Relaxed structures: Mg2GeO4

In Mg2GeO4, one Mg atom in 8 was replaced by Ti or Ni. All runs used one cell of 28 atoms, in which the atoms and the lattice relaxed.

Mg2GeO4 (I41/amd), relaxed in r2SCAN (VASP):
{"group": "I4_1/amd", "origin": 2, "cell": {"a": 5.829, "c": 8.24}, "sites": [["Ge", "4b", 0, 0.25, 0.375], ["Mg", "8c", 0, 0, 0], ["O", "16h", 0, 0.0002, 0.7501]]}

Ti substituting for Mg in Mg2GeO4 (I41/amd), 1 in 8, spin-polarized, relaxed in PBEsol (VASP) (doubtful):
{"group": "P2/m", "cell": {"a": 5.873, "b": 5.896, "c": 8.321, "beta": 90.2}, "sites": [["Ge", "2m", 0.2449, 0, 0.3761], ["Ge", "2n", 0.2544, 0.5, 0.1307], ["Mg", "1a", 0, 0, 0], ["Mg", "1f", 0, 0.5, 0.5], ["Mg", "1h", 0.5, 0.5, 0.5], ["Mg", "4o", 0.2476, 0.2493, 0.7489], ["O", "2m", 0.0034, 0, 0.7519], ["O", "2m", 0.4964, 0, 0.2458], ["O", "2n", 0.0019, 0.5, 0.7496], ["O", "2n", 0.4918, 0.5, 0.7459], ["O", "4o", 0.2493, 0.2496, 0.5006], ["O", "4o", 0.2551, 0.2454, 0.0015], ["Ti", "1d", 0.5, 0, 0]]}

Ni substituting for Mg in Mg2GeO4 (I41/amd), 1 in 8, spin-polarized, relaxed in r2SCAN (VASP):
{"group": "P2/m", "cell": {"a": 5.816, "b": 5.837, "c": 8.236, "beta": 90.31}, "sites": [["Ge", "2m", 0.2474, 0, 0.3753], ["Ge", "2n", 0.2503, 0.5, 0.1268], ["Mg", "1a", 0, 0, 0], ["Mg", "1f", 0, 0.5, 0.5], ["Mg", "1h", 0.5, 0.5, 0.5], ["Mg", "4o", 0.2522, 0.2491, 0.7514], ["Ni", "1d", 0.5, 0, 0], ["O", "2m", 0.0027, 0, 0.7507], ["O", "2m", 0.4981, 0, 0.2505], ["O", "2n", 0.001, 0.5, 0.7501], ["O", "2n", 0.4987, 0.5, 0.7488], ["O", "4o", 0.2496, 0.2506, 0.0008], ["O", "4o", 0.2496, 0.2499, 0.5003]]}

Ni substituting for Mg in Mg2GeO4 (I41/amd), 1 in 8, spin-polarized, relaxed in PBEsol (VASP):
{"group": "P2/m", "cell": {"a": 5.822, "b": 5.849, "c": 8.25, "beta": 90.45}, "sites": [["Ge", "2m", 0.2467, 0, 0.3751], ["Ge", "2n", 0.2507, 0.5, 0.1271], ["Mg", "1a", 0, 0, 0], ["Mg", "1f", 0, 0.5, 0.5], ["Mg", "1h", 0.5, 0.5, 0.5], ["Mg", "4o", 0.2534, 0.2486, 0.7522], ["Ni", "1d", 0.5, 0, 0], ["O", "2m", 0.0038, 0, 0.7509], ["O", "2m", 0.4965, 0, 0.2492], ["O", "2n", 0.0015, 0.5, 0.7506], ["O", "2n", 0.4982, 0.5, 0.7483], ["O", "4o", 0.2497, 0.2496, 0.5005], ["O", "4o", 0.251, 0.2498, 0.0015]]}
